Relaxed structures: SrVCoP2

In SrVCoP2, one Co atom in 5 was replaced by Mn, Ni or Cu. All runs used one cell of 25 atoms, in which the atoms and the lattice relaxed.

SrVCoP2 (I-4m2), spin-polarized, relaxed in r2SCAN:
{"group": "I-4m2", "cell": {"a": 3.835, "c": 12.143}, "sites": [["Co", "2d", 0, 0.5, 0.75], ["P", "4e", 0, 0, 0.3552], ["Sr", "2a", 0, 0, 0], ["V", "2c", 0, 0.5, 0.25]]}

SrVCoP2 (I-4m2), spin-polarized, relaxed in HSE06:
{"group": "I-4m2", "cell": {"a": 3.818, "c": 12.366}, "sites": [["Co", "2d", 0, 0.5, 0.75], ["P", "4e", 0, 0, 0.3575], ["Sr", "2a", 0, 0, 0], ["V", "2c", 0, 0.5, 0.25]]}

Mn substituting for Co in SrVCoP2 (I-4m2), 1 in 5, spin-polarized, relaxed in r2SCAN:
{"group": "I-4", "cell": {"a": 8.621, "c": 12.167}, "sites": [["Co", "8g", 0.0992, 0.1996, 0.2515], ["Mn", "2d", 0, 0.5, 0.75], ["P", "4e", 0, 0, 0.3562], ["P", "8g", 0.1, 0.6998, 0.1453], ["P", "8g", 0.103, 0.7079, 0.8549], ["Sr", "2a", 0, 0, 0], ["Sr", "8g", 0.1004, 0.7006, 0.4983], ["V", "2c", 0, 0.5, 0.25], ["V", "8g", 0.1017, 0.197, 0.7493]]}

Mn substituting for Co in SrVCoP2 (I-4m2), 1 in 5, spin-polarized, relaxed in PBEsol:
{"group": "I-4", "cell": {"a": 8.439, "c": 11.945}, "sites": [["Co", "8g", 0.1001, 0.199, 0.2488], ["Mn", "2d", 0, 0.5, 0.75], ["P", "4e", 0, 0, 0.3549], ["P", "8g", 0.1008, 0.7034, 0.8625], ["P", "8g", 0.1014, 0.7007, 0.1445], ["Sr", "2a", 0, 0, 0], ["Sr", "8g", 0.0994, 0.7005, 0.4989], ["V", "2c", 0, 0.5, 0.25], ["V", "8g", 0.0991, 0.205, 0.7496]]}

Mn substituting for Co in SrVCoP2 (I-4m2), 1 in 5, spin-polarized, relaxed in HSE06 (doubtful):
{"group": "I-4", "cell": {"a": 8.709, "c": 12.3}, "sites": [["Co", "8g", 0.0996, 0.1987, 0.2485], ["Mn", "2d", 0, 0.5, 0.75], ["P", "4e", 0, 0, 0.3619], ["P", "8g", 0.1011, 0.6998, 0.1408], ["P", "8g", 0.1043, 0.7051, 0.8541], ["Sr", "2a", 0, 0, 0], ["Sr", "8g", 0.0996, 0.7012, 0.4987], ["V", "2c", 0, 0.5, 0.25], ["V", "8g", 0.1008, 0.1927, 0.7494]]}

Ni substituting for Co in SrVCoP2 (I-4m2), 1 in 5, spin-polarized, relaxed in r2SCAN:
{"group": "I-4", "cell": {"a": 8.577, "c": 12.182}, "sites": [["Co", "8g", 0.0987, 0.2022, 0.2493], ["Ni", "2d", 0, 0.5, 0.75], ["P", "4e", 0, 0, 0.3558], ["P", "8g", 0.1002, 0.6988, 0.1443], ["P", "8g", 0.101, 0.7001, 0.8551], ["Sr", "2a", 0, 0, 0], ["Sr", "8g", 0.1001, 0.6999, 0.5011], ["V", "2c", 0, 0.5, 0.25], ["V", "8g", 0.0988, 0.1991, 0.7504]]}

Ni substituting for Co in SrVCoP2 (I-4m2), 1 in 5, spin-polarized, relaxed in PBEsol:
{"group": "I-4", "cell": {"a": 8.519, "c": 11.727}, "sites": [["Co", "8g", 0.0996, 0.2002, 0.2501], ["Ni", "2d", 0, 0.5, 0.75], ["P", "4e", 0, 0, 0.356], ["P", "8g", 0.1007, 0.7005, 0.1441], ["P", "8g", 0.1016, 0.7032, 0.8578], ["Sr", "2a", 0, 0, 0], ["Sr", "8g", 0.0998, 0.7004, 0.4997], ["V", "2c", 0, 0.5, 0.25], ["V", "8g", 0.0997, 0.2009, 0.7498]]}

Ni substituting for Co in SrVCoP2 (I-4m2), 1 in 5, spin-polarized, relaxed in HSE06 (doubtful):
{"group": "I-4", "cell": {"a": 8.656, "c": 12.233}, "sites": [["Co", "8g", 0.0998, 0.1949, 0.2513], ["Ni", "2d", 0, 0.5, 0.75], ["P", "4e", 0, 0, 0.3536], ["P", "8g", 0.0957, 0.6947, 0.8571], ["P", "8g", 0.1001, 0.7009, 0.1431], ["Sr", "2a", 0, 0, 0], ["Sr", "8g", 0.1017, 0.6978, 0.4999], ["V", "2c", 0, 0.5, 0.25], ["V", "8g", 0.1018, 0.2039, 0.7499]]}

Cu substituting for Co in SrVCoP2 (I-4m2), 1 in 5, spin-polarized, relaxed in r2SCAN:
{"group": "I-4", "cell": {"a": 8.588, "c": 12.199}, "sites": [["Co", "8g", 0.0965, 0.2006, 0.2504], ["Cu", "2d", 0, 0.5, 0.75], ["P", "4e", 0, 0, 0.355], ["P", "8g", 0.1017, 0.6989, 0.1458], ["P", "8g", 0.1034, 0.7082, 0.8565], ["Sr", "2a", 0, 0, 0], ["Sr", "8g", 0.1002, 0.7004, 0.4995], ["V", "2c", 0, 0.5, 0.25], ["V", "8g", 0.1001, 0.1998, 0.7495]]}

Cu substituting for Co in SrVCoP2 (I-4m2), 1 in 5, spin-polarized, relaxed in PBEsol:
{"group": "I-4", "cell": {"a": 8.537, "c": 11.757}, "sites": [["Co", "8g", 0.0991, 0.1999, 0.2502], ["Cu", "2d", 0, 0.5, 0.75], ["P", "4e", 0, 0, 0.3547], ["P", "8g", 0.1017, 0.701, 0.1457], ["P", "8g", 0.1041, 0.7089, 0.8606], ["Sr", "2a", 0, 0, 0], ["Sr", "8g", 0.0994, 0.7019, 0.4987], ["V", "2c", 0, 0.5, 0.25], ["V", "8g", 0.0994, 0.2026, 0.7497]]}

Cu substituting for Co in SrVCoP2 (I-4m2), 1 in 5, spin-polarized, relaxed in HSE06 (doubtful):
{"group": "I-4", "cell": {"a": 8.665, "c": 12.267}, "sites": [["Co", "8g", 0.0988, 0.1949, 0.2523], ["Cu", "2d", 0, 0.5, 0.75], ["P", "4e", 0, 0, 0.3538], ["P", "8g", 0.0985, 0.7014, 0.8603], ["P", "8g", 0.1002, 0.7009, 0.1436], ["Sr", "2a", 0, 0, 0], ["Sr", "8g", 0.1021, 0.6982, 0.4995], ["V", "2c", 0, 0.5, 0.25], ["V", "8g", 0.1022, 0.204, 0.7496]]}
